Relaxed structures: WMo3S8

Sheets with different numbers of layers were taken from layered WMo3S8, stacked as in the bulk. Each sheet stands free in vacuum, and its atoms and in-plane lattice relaxed.

WMo3S8 (Pm), relaxed in PBE+D3(BJ) (VASP):
{"group": "Pm", "cell": {"a": 7.016, "b": 3.154, "c": 9.436, "beta": 98.21}, "sites": [["Mo", "1a", 0.0004, 0, 0.9996], ["Mo", "1a", 0.5011, 0, 0.5004], ["Mo", "1b", 0.7506, 0.5, 0.7499], ["S", "1a", 0.0076, 0, 0.7463], ["S", "1a", 0.1595, 0, 0.4201], ["S", "1a", 0.5079, 0, 0.246], ["S", "1a", 0.6601, 0, 0.9201], ["S", "1b", 0.2577, 0.5, 0.9957], ["S", "1b", 0.4102, 0.5, 0.6703], ["S", "1b", 0.7577, 0.5, 0.4966], ["S", "1b", 0.9093, 0.5, 0.1698], ["W", "1b", 0.2499, 0.5, 0.2491]]}

A sheet of WMo3S8 (Pm), 1 layer, relaxed in PBE+D3(BJ) (VASP):
12
Lattice="3.154 0 0 0 10.928 0 0 0 16.1346" pbc="T T F"
S 1.577 0.907 6.496
S 0 3.642 6.496
S 1.577 6.379 6.5
S 0 9.108 6.499
W 1.577 2.725 8.067
Mo 0 5.471 8.067
Mo 1.577 8.198 8.067
Mo 0 10.926 8.067
S 1.577 0.907 9.639
S 0 3.642 9.638
S 1.577 6.379 9.635
S 0 9.108 9.635

A sheet of WMo3S8 (Pm), 2 layers, relaxed in PBE+D3(BJ) (VASP):
24
Lattice="3.1535 0 0 0 10.9261 0 0 0 22.1316" pbc="T T F"
S 1.577 0.907 6.478
S 0 3.642 6.478
S 1.577 6.379 6.482
S 0 9.107 6.483
W 1.577 2.725 8.049
Mo 0 5.471 8.049
Mo 1.577 8.197 8.05
Mo 0 10.925 8.05
S 1.577 0.909 9.618
S 0 3.642 9.616
S 1.577 6.377 9.613
S 0 9.107 9.615
S 0 1.824 12.516
S 1.577 4.551 12.514
S 0 7.284 12.514
S 1.577 10.02 12.517
Mo 1.577 0.914 14.081
Mo 0 3.641 14.082
W 1.577 6.368 14.083
Mo 0 9.114 14.083
S 0 1.823 15.649
S 1.577 10.021 15.649
S 1.577 4.55 15.653
S 0 7.285 15.654
